Relaxed structures: Bi4V4O15Cl

A second Cl atom was put on O sites at different distances from the first, in Cl-doped BiVO4. All runs used one cell of 24 atoms, in which the atoms and the lattice relaxed.

Bi4V4O15Cl (P1), spin-polarized, relaxed in r2SCAN:
24
Lattice="-0.0782 -5.989 -3.8384 -0.0138 -5.8818 3.6666 -7.3885 -0.0575 -0.0328" pbc="T T T"
O -5.929 -5.459 -3.486
Bi -4.942 -7.5 -2.832
O -3.066 -5.206 -2.307
Cl -0.501 -6.553 -1.683
O -5.273 -9.282 -1.456
V -6.553 -10.394 -1.096
O -1.407 -3.283 -1.084
Bi -6.257 -4.27 -0.969
Bi -2.752 -10.393 -0.913
V -2.775 -4.409 -0.867
O -5.024 -6.517 -0.655
O -0.715 -9.656 -0.509
O -4.243 -3.58 -0.439
O -6.736 -2.47 0.248
O -3.147 -8.372 0.392
O -2.335 -5.418 0.438
V -1.15 -1.98 0.435
V -4.673 -7.491 0.742
Bi -1.172 -7.395 0.902
O -6.034 -8.489 1.142
O -6.829 -5.25 1.319
O -2.415 -2.619 1.357
O -4.328 -6.597 2.083
O -1.589 -6.548 2.945

Bi4V4O15Cl (P1), spin-polarized, relaxed in PBEsol:
24
Lattice="-0.0717 -5.8952 -3.7529 -0.0336 -5.8414 3.666 -7.3361 -0.0657 -0.0065" pbc="T T T"
O -5.944 -5.369 -3.344
Bi -4.846 -7.389 -2.754
O -3.102 -5.196 -2.271
Cl -0.534 -6.435 -1.6
O -5.155 -9.262 -1.375
V -6.515 -10.29 -1.011
O -1.376 -3.269 -1.049
Bi -2.821 -10.28 -0.913
Bi -6.23 -4.274 -0.91
V -2.77 -4.377 -0.846
O -0.693 -9.475 -0.505
O -4.979 -6.413 -0.545
O -4.211 -3.503 -0.429
O -6.698 -2.477 0.348
V -1.141 -1.968 0.438
O -3.168 -8.292 0.488
O -2.36 -5.35 0.509
V -4.639 -7.379 0.857
Bi -1.096 -7.35 0.915
O -6.031 -8.346 1.22
O -6.808 -5.279 1.325
O -2.449 -2.556 1.363
O -4.274 -6.496 2.238
O -1.528 -6.495 2.975

Bi2V2O7Cl (P1), close pair, spin-polarized, relaxed in r2SCAN:
24
Lattice="0.376 -6.0271 -3.8604 -0.2195 -5.8088 3.5194 -8.2682 0.0954 0.6272" pbc="T T T"
Bi -4.547 -7.578 -2.348
O -3.342 -5.285 -2.123
O -2.618 -8.378 -2.006
O 0.029 -9.2 -1.601
Cl -0.525 -6.214 -1.462
Bi -6.479 -4.458 -0.893
V -3.059 -4.418 -0.641
O -1.796 -3.31 -0.619
O -5.345 -6.408 -0.4
O -4.5 -3.604 -0.204
Cl -7.514 -1.979 0.347
O -6.65 -10.954 0.603
O -3.611 -8.139 0.813
O -2.724 -5.414 0.783
V -1.399 -2.054 0.965
V -5.025 -7.299 1.11
Bi -1.315 -7.059 1.213
O -6.297 -8.357 1.339
O -7.828 -5.417 1.886
O -5.774 -3.493 2.392
O -4.847 -6.305 2.577
V -7.312 -4.178 2.919
Bi -3.434 -4.718 3.006
O -2.024 -6.451 3.158

Bi2V2O7Cl (P1), close pair, spin-polarized, relaxed in PBEsol:
24
Lattice="0.3268 -5.9359 -3.8054 -0.2891 -5.74 3.4895 -8.2339 0.0097 0.6477" pbc="T T T"
Bi -4.579 -7.371 -2.401
O -3.472 -5.282 -2.139
O -2.636 -8.24 -1.959
O -0.014 -9.001 -1.611
Cl -0.638 -6.061 -1.44
Bi -6.507 -4.472 -0.798
V -3.103 -4.378 -0.636
O -1.814 -3.271 -0.474
O -5.368 -6.392 -0.321
O -4.526 -3.541 -0.166
Cl -7.48 -2.034 0.364
O -6.731 -10.938 0.656
O -3.641 -8.21 0.824
O -2.843 -5.397 0.786
V -1.422 -2.022 0.938
V -5.051 -7.332 1.141
Bi -1.371 -6.967 1.21
O -6.362 -8.352 1.321
O -7.847 -5.435 1.882
O -5.739 -3.603 2.399
O -4.869 -6.363 2.632
V -7.307 -4.211 2.926
Bi -3.595 -4.549 2.971
O -2.052 -6.373 3.172

Bi2V2O7Cl (P1), middle pair, spin-polarized, relaxed in r2SCAN:
24
Lattice="-0.221 -6.2199 -4.0932 0.0423 -5.9807 3.7074 -7.5615 -0.1097 -0.2294" pbc="T T T"
O -3.399 -5.421 -2.65
O -5.654 -9.689 -1.915
Cl -0.487 -6.788 -1.876
Cl -1.625 -3.486 -1.32
Bi -6.467 -4.415 -1.201
Bi -2.873 -10.518 -0.989
V -3.427 -5.186 -0.949
O -0.8 -9.943 -0.802
O -4.865 -6.422 -0.583
O -6.277 -11.863 -0.507
O -4.552 -3.763 -0.499
O -6.94 -2.59 -0.083
O -3.293 -8.633 0.073
O -2.447 -5.665 0.449
V -1.149 -1.88 0.48
Bi -4.958 -1.765 0.526
V -4.629 -7.703 0.634
O -6.024 -8.628 0.838
Bi -0.908 -7.041 0.93
O -7.098 -5.376 0.891
O -2.466 -2.492 1.311
O -4.23 -7.11 2.175
V -6.663 -4.577 2.472
O -1.388 -6.53 3.012

Bi2V2O7Cl (P1), middle pair, spin-polarized, relaxed in PBEsol:
24
Lattice="-0.1582 -6.0628 -3.9455 0.0185 -5.922 3.7145 -7.4817 -0.0845 -0.1435" pbc="T T T"
O -3.369 -5.36 -2.56
O -5.414 -9.511 -1.683
Cl -0.472 -6.61 -1.735
Cl -1.583 -3.462 -1.255
Bi -6.379 -4.324 -1.098
Bi -2.853 -10.335 -0.933
V -3.38 -5.084 -0.867
O -0.735 -9.688 -0.75
O -4.799 -6.324 -0.513
O -4.447 -3.648 -0.43
O -6.208 -11.564 -0.166
O -6.878 -2.539 0.097
O -3.24 -8.469 0.262
V -1.145 -1.868 0.508
O -2.414 -5.542 0.556
Bi -4.844 -1.671 0.686
V -4.591 -7.537 0.786
O -6.002 -8.459 1.003
Bi -0.902 -7.029 0.96
O -6.958 -5.362 1.029
O -2.508 -2.457 1.342
O -4.202 -6.88 2.304
V -6.573 -4.493 2.564
O -1.382 -6.478 3.059

Bi2V2O7Cl (P1), far pair, spin-polarized, relaxed in r2SCAN:
24
Lattice="0.1178 -6.0349 -3.8296 0.0162 -5.973 3.7312 -7.6777 0.0847 0.1314" pbc="T T T"
O -5.917 -5.257 -3.096
Bi -4.998 -7.44 -2.485
O -3.043 -5.259 -2.089
Cl -0.492 -6.518 -1.635
O -5.319 -9.487 -1.452
O -1.359 -3.278 -1.095
Bi -6.326 -4.119 -1.031
O -0.279 -9.947 -0.759
V -2.775 -4.346 -0.767
O -5.329 -6.372 -0.561
O -4.295 -3.557 -0.43
Cl -3.438 -8.346 0.439
O -6.954 -2.264 0.477
V -1.091 -2.024 0.47
O -2.297 -5.366 0.614
Bi -0.851 -7.452 1.012
V -5.245 -6.911 1.146
O -2.345 -2.724 1.325
O -6.395 -8.322 1.401
O -6.828 -5.745 1.61
O -4.361 -6.328 2.489
Bi -2.639 -4.778 2.726
V -6.585 -4.556 2.936
O -1.483 -6.648 2.981

Bi2V2O7Cl (P1), far pair, spin-polarized, relaxed in PBEsol:
24
Lattice="0.0324 -5.9819 -3.8131 -0.0097 -5.9191 3.7123 -7.5601 0.0146 0.0726" pbc="T T T"
O -5.935 -5.289 -3.154
Bi -4.949 -7.479 -2.578
O -3.042 -5.241 -2.163
Cl -0.509 -6.512 -1.63
O -5.235 -9.476 -1.471
Bi -6.315 -4.168 -1.063
O -1.365 -3.271 -1.081
O -0.393 -9.784 -0.756
V -2.786 -4.344 -0.81
O -5.229 -6.346 -0.591
O -4.29 -3.534 -0.449
O -6.873 -2.389 0.436
Cl -3.432 -8.328 0.45
V -1.109 -2.023 0.457
O -2.326 -5.345 0.582
Bi -0.91 -7.375 0.977
V -5.218 -6.885 1.094
O -6.35 -8.29 1.337
O -2.412 -2.66 1.315
O -6.761 -5.708 1.511
O -4.338 -6.353 2.483
Bi -2.71 -4.719 2.72
V -6.51 -4.547 2.865
O -1.485 -6.588 2.994
